Relaxed structures: W4Ni3

In W4Ni3, one W atom in 16 (site 2 of 4) was replaced by Ti, Nb or Mo. All runs used one cell of 28 atoms, in which the atoms and the lattice relaxed.

W4Ni3 (P1), relaxed in PBEsol:
28
Lattice="5.8336 -3.9608 0.0422 -2.4175 2.6328 6.1663 -5.8297 -6.5955 -0.0299" pbc="T T T"
Ni -0.042 -7.917 0.01
Ni -0.043 -5.278 0.007
Ni 5.788 -3.961 0.043
Ni -0.044 -2.639 0.004
W -3.577 -7.913 0.869
W 2.255 -6.596 0.905
W -3.578 -5.274 0.866
W 2.254 -3.957 0.902
Ni -1.511 -9.237 1.676
Ni -1.512 -6.598 1.673
Ni -1.513 -3.959 1.67
Ni -1.514 -1.32 1.667
W -5.359 -3.957 2.544
W 0.474 -5.279 2.583
W 0.473 -2.64 2.58
W 0.472 -0.001 2.577
W -3.069 -5.285 3.507
W 2.762 -3.968 3.543
W -3.07 -2.646 3.504
W 2.761 -1.329 3.54
W -6.679 -5.284 4.534
W -0.846 -6.606 4.573
W -0.847 -3.967 4.57
W -0.848 -1.328 4.567
Ni -4.492 -6.602 5.309
Ni -4.493 -3.963 5.306
Ni 1.339 -2.646 5.342
Ni -4.494 -1.324 5.303

Ti substituting for W (site 2 of 4) in W4Ni3 (P1), 1 in 16, relaxed in PBEsol:
28
Lattice="5.8357 -3.9626 0.0215 -2.4242 2.6575 6.1674 -5.8314 -6.5983 -0.0497" pbc="T T T"
Ni -0.064 -7.918 -0.016
Ni 5.799 -3.972 0.024
Ni -0.024 -2.64 -0.008
Ti -3.538 -7.935 0.826
W 2.252 -6.618 0.867
W -3.586 -5.268 0.86
W 2.242 -4.002 0.889
Ni -1.51 -3.95 1.648
Ni -1.525 -6.577 1.65
Ni 4.309 -2.658 1.716
Ni -1.504 -1.326 1.658
W -5.372 -3.943 2.523
W 0.463 -5.281 2.559
W 0.483 -2.636 2.562
W 0.485 -0.002 2.558
W -3.084 -5.266 3.491
W 2.753 -3.935 3.516
W -3.076 -2.619 3.476
W 2.75 -1.298 3.551
W -6.679 -5.255 4.476
W -0.858 -3.929 4.54
W -0.849 -1.288 4.544
W -0.852 -6.579 4.551
Ni -4.509 -6.603 5.295
Ni -4.508 -3.926 5.288
Ni 1.345 -2.635 5.334
Ni -4.493 -1.304 5.287
Ni -2.471 -2.623 6.15

Ti substituting for W (site 2 of 4) in W4Ni3 (P1), 1 in 16, relaxed in r2SCAN (doubtful: the cells may differ in a second way, such as a distortion that only some of them made, so their differences needn't come from the stated change):
28
Lattice="5.8945 -3.9683 -0.1129 -2.4749 2.8322 6.237 -5.9106 -6.6405 -0.2022" pbc="T T T"
Ni -0.079 -7.987 -0.238
W 2.26 -6.745 0.704
W -3.643 -5.405 0.749
W 2.25 -4.123 0.791
Ti 2.294 -1.454 0.843
Ni -1.542 -6.591 1.448
Ni -1.516 -3.951 1.518
Ni 4.359 -2.632 1.601
Ni -1.503 -1.311 1.595
W 0.448 -5.239 2.417
W -5.45 -3.907 2.44
W 0.469 -2.586 2.498
W 0.471 0.068 2.552
W -3.162 -7.727 3.286
W -3.152 -5.081 3.356
W 2.748 -3.741 3.387
W -3.137 -2.428 3.424
W -6.796 -5.076 4.343
W -0.902 -6.397 4.361
W -0.888 -3.729 4.43
W -0.88 -1.08 4.508
Ni -4.598 -3.828 5.197
Ni 1.332 -2.515 5.249
Ni -4.577 -1.196 5.268
Ni 1.312 0.126 5.328
Ni -2.534 -2.505 6.072
Ni 3.387 -1.175 6.116
Ni -2.506 0.149 6.15

Ti substituting for W (site 2 of 4) in W4Ni3 (P1), 1 in 16, relaxed in HSE06:
28
Lattice="5.843 -3.9646 -0.0926 -2.4312 2.831 6.2578 -5.8652 -6.6431 -0.2234" pbc="T T T"
Ni -0.065 -7.966 -0.236
W 2.252 -6.757 0.733
W -3.605 -5.417 0.753
W 2.233 -4.141 0.81
Ti 2.29 -1.473 0.865
Ni -1.523 -6.597 1.428
Ni -1.491 -3.955 1.505
Ni 4.321 -2.641 1.62
Ni -1.485 -1.313 1.594
W 0.431 -5.257 2.431
W -5.413 -3.923 2.436
W 0.451 -2.601 2.516
W 0.463 0.061 2.566
W -3.131 -7.719 3.27
W -3.111 -5.075 3.344
W 2.728 -3.735 3.393
W -3.096 -2.426 3.415
W -0.884 -6.38 4.403
W -6.742 -5.061 4.359
W -0.864 -3.709 4.481
W -0.86 -1.062 4.549
Ni -4.549 -3.837 5.194
Ni 1.34 -2.517 5.268
Ni -4.521 -1.206 5.262
Ni 1.314 0.12 5.342
Ni -2.484 -2.49 6.093
Ni 3.395 -1.151 6.164
Ni -2.452 0.169 6.175

Nb substituting for W (site 2 of 4) in W4Ni3 (P1), 1 in 16, relaxed in PBEsol:
28
Lattice="5.8359 -3.9729 0.0426 -2.4197 2.6385 6.1712 -5.8312 -6.6144 -0.0264" pbc="T T T"
Ni -0.068 -7.94 0.014
Ni -0.047 -5.296 0.01
Nb -3.558 -7.935 0.859
W 2.256 -6.615 0.904
W -3.585 -5.25 0.874
W 2.251 -4.004 0.917
Ni -1.505 -6.585 1.687
Ni -1.509 -3.964 1.664
Ni 4.333 -2.681 1.732
Ni -1.497 -1.332 1.663
W -5.364 -3.953 2.542
W 0.47 -5.292 2.598
W 0.463 -2.659 2.604
W 0.477 -0.008 2.587
W -3.074 -5.312 3.504
W 2.759 -3.974 3.542
W -3.063 -2.652 3.493
W 2.757 -1.335 3.567
W -6.68 -5.307 4.499
W -0.846 -6.634 4.589
W -0.86 -3.98 4.588
W -0.855 -1.33 4.59
Ni -4.496 -6.65 5.31
Ni -4.489 -3.944 5.292
Ni -4.491 -1.326 5.297
Ni 1.342 -2.665 5.351
Ni 3.369 -1.327 6.208
Ni -2.465 -0.015 6.171

Nb substituting for W (site 2 of 4) in W4Ni3 (P1), 1 in 16, relaxed in r2SCAN:
28
Lattice="5.8644 -3.9828 0.0513 -2.4351 2.6267 6.199 -5.8603 -6.6317 -0.0033" pbc="T T T"
Ni -0.076 -7.96 0.036
Ni -0.052 -5.309 0.025
Nb -3.576 -7.933 0.893
W 2.268 -6.61 0.933
W -3.602 -5.238 0.899
W 2.262 -3.996 0.938
Ni -1.503 -9.321 1.734
Ni -1.507 -6.599 1.703
Ni -1.511 -3.972 1.67
Ni -1.498 -1.336 1.667
W 0.463 -5.311 2.631
W -5.397 -3.967 2.572
W 0.456 -2.674 2.63
W 0.472 -0.013 2.606
W -3.093 -5.355 3.537
W -3.081 -2.687 3.52
W 2.767 -4.011 3.571
W 2.764 -1.365 3.591
W -0.852 -6.684 4.642
W -0.867 -4.025 4.638
W -0.863 -1.367 4.628
W -0.856 1.278 4.55
Ni -4.508 -3.967 5.334
Ni -4.508 -1.343 5.334
Ni -4.52 -6.682 5.364
Ni 1.351 -2.686 5.392
Ni 3.377 -1.345 6.243
Ni -2.482 -0.03 6.204

Nb substituting for W (site 2 of 4) in W4Ni3 (P1), 1 in 16, relaxed in HSE06:
28
Lattice="5.8391 -4.0015 0.15 -2.4188 2.4934 6.1358 -5.816 -6.6326 0.1422" pbc="T T T"
Ni -0.028 -5.313 0.147
Ni -0.046 -7.971 0.223
W -3.575 -5.135 1.045
Nb -3.54 -7.834 1.081
W 2.27 -6.515 1.124
W 2.255 -3.899 1.058
Ni -1.472 -3.989 1.727
Ni -1.467 -1.348 1.677
Ni -1.467 -6.622 1.824
Ni -1.47 -9.348 1.924
W 0.46 -0.052 2.613
W -5.374 -4.009 2.67
W 0.448 -2.719 2.693
W 0.453 -5.367 2.768
W -3.06 -5.533 3.635
W -3.051 -2.867 3.569
W 2.746 -1.554 3.596
W 2.758 -4.219 3.654
W -0.864 1.083 4.532
W -0.844 -1.565 4.681
W -0.838 -6.9 4.826
W -0.842 -4.235 4.766
Ni -4.483 -1.443 5.349
Ni -4.471 -4.072 5.4
Ni 1.347 -2.797 5.44
Ni -4.483 -6.785 5.499
Ni -2.446 -0.157 6.199
Ni 3.37 -1.488 6.275

Mo substituting for W (site 2 of 4) in W4Ni3 (P1), 1 in 16, relaxed in PBEsol:
28
Lattice="5.8365 -3.9556 0.0391 -2.4192 2.6335 6.1639 -5.8326 -6.587 -0.0338" pbc="T T T"
Ni -0.044 -7.908 0.005
Ni -0.041 -5.269 0.003
Ni -0.055 -2.64 0
Mo -3.584 -7.905 0.863
W 2.253 -6.589 0.899
W -3.58 -5.282 0.865
W 2.257 -3.941 0.9
Ni -1.509 -9.223 1.667
Ni -1.509 -6.59 1.667
Ni -1.517 -3.953 1.668
Ni -1.515 -1.318 1.663
W -5.365 -3.953 2.542
W 0.473 -5.27 2.577
W 0.473 -2.633 2.576
W 0.469 0.002 2.578
W -3.068 -5.277 3.497
W 2.768 -3.953 3.538
W -3.075 -2.636 3.5
W 2.771 -1.324 3.529
W -6.676 -5.273 4.548
W -0.845 -6.597 4.572
W -0.85 -3.957 4.561
W -0.848 -1.317 4.565
Ni -4.487 -6.593 5.293
Ni -4.487 -3.954 5.296
Ni 1.334 -2.638 5.334
Ni -4.502 -1.319 5.298
Ni 3.364 -1.322 6.202

Mo substituting for W (site 2 of 4) in W4Ni3 (P1), 1 in 16, relaxed in r2SCAN:
28
Lattice="5.8609 -3.9662 0.0432 -2.4307 2.6322 6.1923 -5.8566 -6.6039 -0.0239" pbc="T T T"
Ni -0.049 -7.929 0.016
Ni -0.046 -5.282 0.009
Mo -3.597 -7.916 0.881
W 2.263 -6.597 0.915
W -3.594 -5.286 0.882
W 2.268 -3.943 0.913
Ni -1.51 -9.248 1.678
Ni -1.51 -6.605 1.674
Ni -1.52 -3.962 1.671
Ni -1.517 -1.321 1.662
W 0.469 -5.285 2.6
W -5.393 -3.964 2.564
W 0.469 -2.643 2.595
W 0.465 0.001 2.594
W -3.082 -5.303 3.521
W -3.09 -2.655 3.519
W 2.781 -1.34 3.546
W 2.777 -3.976 3.558
W -0.849 -6.629 4.612
W -0.855 -3.982 4.598
W -0.853 -1.335 4.598
W -0.848 1.303 4.609
Ni -4.499 -6.617 5.33
Ni -4.499 -3.969 5.329
Ni -4.516 -1.327 5.33
Ni 1.344 -2.651 5.365
Ni 3.372 -1.333 6.233
Ni -2.491 -0.015 6.195

Mo substituting for W (site 2 of 4) in W4Ni3 (P1), 1 in 16, relaxed in HISS:
28
Lattice="5.7604 -3.9435 0.0761 -2.3407 2.6378 6.2426 -5.7546 -6.5641 -0.0924" pbc="T T T"
Ni -0.041 -7.885 0.005
Ni -0.041 -5.253 0.003
Ni -0.058 -2.634 0.007
Ni 5.703 -3.947 0.089
Mo -3.514 -7.882 0.838
W 2.243 -6.568 0.927
W -3.514 -5.27 0.855
W 2.249 -3.926 0.933
Ni -1.472 -9.189 1.653
Ni -1.472 -6.564 1.65
Ni -1.486 -3.935 1.659
Ni -1.485 -1.311 1.662
W -5.306 -3.932 2.544
W 0.454 -5.245 2.617
W 0.456 -2.619 2.619
W 0.451 0.008 2.63
W -2.975 -7.871 3.461
W -2.984 -5.247 3.475
W -2.994 -2.614 3.481
W 2.77 -3.927 3.564
W -0.806 -6.566 4.684
W -0.811 -3.934 4.674
W -0.809 -1.302 4.682
W -0.808 1.321 4.704
Ni -4.368 -6.56 5.281
Ni -4.37 -3.931 5.293
Ni -4.388 -1.305 5.305
Ni 1.374 -2.62 5.38

Mo substituting for W (site 2 of 4) in W4Ni3 (P1), 1 in 16, relaxed in HSE06 (doubtful: the cells may differ in a second way, such as a distortion that only some of them made, so their differences needn't come from the stated change):
28
Lattice="5.8103 -3.9564 0.0689 -2.3792 2.6312 6.2328 -5.7991 -6.5774 -0.0606" pbc="T T T"
Ni -0.036 -7.905 0.019
Ni -0.036 -5.266 0.014
Ni -0.053 -2.64 0.011
Ni 5.757 -3.96 0.078
Mo -3.545 -7.892 0.864
W 2.26 -6.579 0.932
W -3.546 -5.273 0.871
W 2.264 -3.931 0.932
Ni -1.486 -9.213 1.677
Ni -1.488 -6.581 1.673
Ni -1.501 -3.946 1.675
Ni -1.501 -1.314 1.67
W 0.464 -5.261 2.621
W -5.346 -3.941 2.558
W 0.464 -2.628 2.617
W 0.459 0.006 2.62
W -3.022 -5.276 3.501
W -3.032 -2.636 3.501
W 2.783 -3.956 3.571
W 2.788 -1.33 3.556
W -0.821 -6.6 4.676
W -0.827 -3.961 4.662
W -0.826 -1.323 4.664
W -0.824 1.306 4.68
Ni -4.424 -6.585 5.312
Ni -4.429 -3.948 5.316
Ni -4.447 -1.316 5.321
Ni 1.362 -2.639 5.384
